Crystal record: Zr6TiGeO16 (C2)

The starting structure is that of Zr3GeO8 (I-42m), with half of the Ge replaced by Ti in one ordered arrangement.

VASP relaxed the cell in r2SCAN, with PBE PAW potentials (O, Ti_sv, Ge_d, Zr_sv), a 520 eV cutoff, Gaussian smearing of 0.02 eV. A copy was also relaxed with PBE (VASP) and the machine-learned potential SevenNet-l3i5+D3(BJ).

Computing times, on virtual CPUs of a shared server
Method | k-points | One run
r2SCAN (VASP) | 5×5×3 | not given
r2SCAN (GPAW) | 5×5×3 | 98 min on 8 CPUs
PBE (VASP) | 5×5×3 | not given
r2SCAN+rVV10 (VASP) | 5×5×3 | not given
SevenNet-l3i5+D3(BJ) | n/a | 1.3 s on 1 CPU
One run is the wall time to compute the 24-atom cell from scratch, at fixed geometry with those k-points, plus any analysis of its bands, orbitals and charges, which differs between methods.

Property | r2SCAN | PBE | SevenNet-l3i5+D3(BJ)
Band gap (eV) | 4.00 | 3.51 | n/a
Formation energy (eV/atom) | −3.497 | −3.165 | −3.147
Volume per atom (Å³) | 11.06 | 11.28 | 11.22
Harmonic-mean hole mass (m_e) | 1.91 | 1.90 | n/a

In r2SCAN the gap is indirect; the valence edge is mainly O p; the conduction edge is mainly Ti d.

At 0 K, SevenNet-l3i5+D3(BJ) finds it unstable against strain.

Monoclinic, C2 (No. 5), with a = 11.633 Å, b = 5.032 Å, c = 10.068 Å, β = 115.8°
O 4c (0.3446, 0.210, 0.2749), 4c (0.1608, 0.695, 0.2314), 4c (0.1568, 0.289, 0.4301), 4c (0.3401, 0.808, 0.0706), 4c (0.0906, 0.212, 0.1519), 4c (0.0903, 0.224, 0.6557), 4c (0.4115, 0.289, 0.0633), 4c (0.4075, 0.273, 0.5637)
Ti 2b (0, 0.997, 1/2)
Ge 2a (0, 0.001, 0)
Zr 4c (0.0010, 0.500, 0.2497), 4c (0.2477, 0.497, 0.6243), 4c (0.2516, 0.504, 0.1255)

Zr has 8 O at 2.04 to 2.48 Å; Ti has 4 O at 1.85 to 1.86 Å; Ge has 4 O at 1.78 Å.